Y3LuSi4 (Cm)

This crystal was modelled from YSi (Cmcm) by replacing 25% of the Y by Lu in an ordered pattern.

Method
The geometry is from r2SCAN (our DFT code, 500 eV cutoff) under symmetry constraints. Values from PBEsol (our DFT code), the machine-learned potential PET-MAD-S 1.6 and optPBE-vdW (VASP) follow a separate relaxation.

Computing times, on virtual CPUs of a shared AMD EPYC server
Method | k-points | One run
r2SCAN (our DFT code) | 8×7×7 | 2.1 min on 1 CPU
PBEsol (our DFT code) | 8×7×7 | 1.7 min on 1 CPU
optPBE-vdW (VASP) | 8×7×7 | not given
r2SCAN+SOC (our DFT code) | 8×7×7 | 2.7 min on 2 CPUs
PET-MAD-S 1.6 | n/a | under 1 s on 1 CPU
One run is the wall time to compute the 8-atom cell from scratch, at fixed geometry with those k-points, plus any analysis of its bands, orbitals and charges, which differs between methods.

optPBE-vdW is a nonlocal van der Waals functional whose exchange was fitted to molecular dimers. The density of states is a broadened average over interpolated bands, and can be 20% or more from the value at the Fermi level itself.

Structure
data_Y3LuSi4
_symmetry_space_group_name_H-M 'Cm'
_symmetry_Int_Tables_number 8
_cell_length_a 8.502
_cell_length_b 7.636
_cell_length_c 5.656
_cell_angle_alpha 90
_cell_angle_beta 112.08
_cell_angle_gamma 90
loop_
_atom_site_label
_atom_site_fract_x
_atom_site_fract_y
_atom_site_fract_z
Si1 0.6648 0 0.1562
Si2 0.1613 0 0.1479
Si3 0.0866 0.2505 0.8465
Lu1 0.8057 0 0.7223
Y1 0.3044 0 0.7178
Y2 0.4453 0.25 0.2814

Properties
Property | r2SCAN | PBEsol | PET-MAD-S 1.6 | optPBE-vdW
Formation energy (eV/atom) | −0.897 | −0.906 | −0.886 | −0.810
Volume per atom (Å³) | 21.27 | 20.65 | 21.25 | 21.46
Bulk modulus (GPa) | 95 | 98 | 76 | n/a
Density of states within 0.4 eV of E_F (states/eV per atom) | 0.47 | 0.52 | n/a | 0.53
Shear modulus (GPa) | 71 | 70 | 60 | n/a
Debye temperature from elasticity (K) | 430 | 426 | 393 | n/a

It has no band gap in r2SCAN.

Stability
At 0 K, PBEsol finds no imaginary vibration at the zone centre. Its r2SCAN energy of mixing from YSi and LuSi in the Cmcm structure is +7 meV/atom.